Cubic Ti6InGaN2 from first principles

This crystal was derived from Ti3InN (Pm-3m) by replacing 50% of the In by Ga in an ordered pattern.

The geometry is from r2SCAN (our DFT code, 500 eV cutoff) under symmetry constraints. Values from the hybrid HSE06 (our DFT code), PBEsol (our DFT code) and the machine-learned potential PET-OMAD-S follow a separate relaxation.

Computing times, on virtual CPUs of a shared AMD EPYC server
Method | k-points | One run
r2SCAN (our DFT code) | 8×8×8 | 30 s on 1 CPU
r2SCAN (VASP) | 8×8×8 | not given
PBEsol (our DFT code) | 8×8×8 | 21 s on 1 CPU
LAK (VASP) | 8×8×8 | not given
HSE06 (our DFT code) | 8×8×8 | 42 s on 12 CPUs
HISS (our DFT code) | 8×8×8 | 41 s on 12 CPUs
PET-OMAD-S | n/a | under 1 s on 1 CPU
One run is the wall time to compute the 10-atom cell from scratch, at fixed geometry with those k-points, plus any analysis of its bands, orbitals and charges, which differs between methods.

A machine-learned potential finds that this structure, once disturbed, distorts and gains at least 10 meV per atom. HSE06 tends to make a metal's bands too wide and its moments too large, so a GGA is often nearer to measurement. The density of states is a broadened average over interpolated bands, and can be 20% or more from the value at the Fermi level itself.

The crystal is cubic, Fm-3m (No. 225), with a = 8.277 Å. Its sites are N 8c (1/4, 1/4, 1/4); Ti 24d (0, 1/4, 1/4); Ga 4a (0, 0, 0); In 4b (0, 0, 1/2).

Property | Method and value
Formation energy (eV/atom) | r2SCAN gives −1.017, HSE06 gives −0.949, PBEsol gives −1.031, PET-OMAD-S gives −1.044
Volume per atom (Å³) | r2SCAN gives 14.18, HSE06 gives 13.98, PBEsol gives 13.87, PET-OMAD-S gives 13.87
Bulk modulus (GPa) | PBEsol gives 173, PET-OMAD-S gives 150
Density of states within 0.4 eV of E_F (states/eV per atom) | r2SCAN gives 1.08, HSE06 gives 0.78, PBEsol gives 1.08
Shear modulus (GPa) | PBEsol gives 30, PET-OMAD-S gives 47
Debye temperature from elasticity (K) | PBEsol gives 316, PET-OMAD-S gives 390

It has no band gap in r2SCAN, and the states at the Fermi level are mainly Ti d. It has none in HSE06 or HISS either.

At 0 K, r2SCAN finds no imaginary vibration at the zone centre, though HSE06 finds it unstable against strain.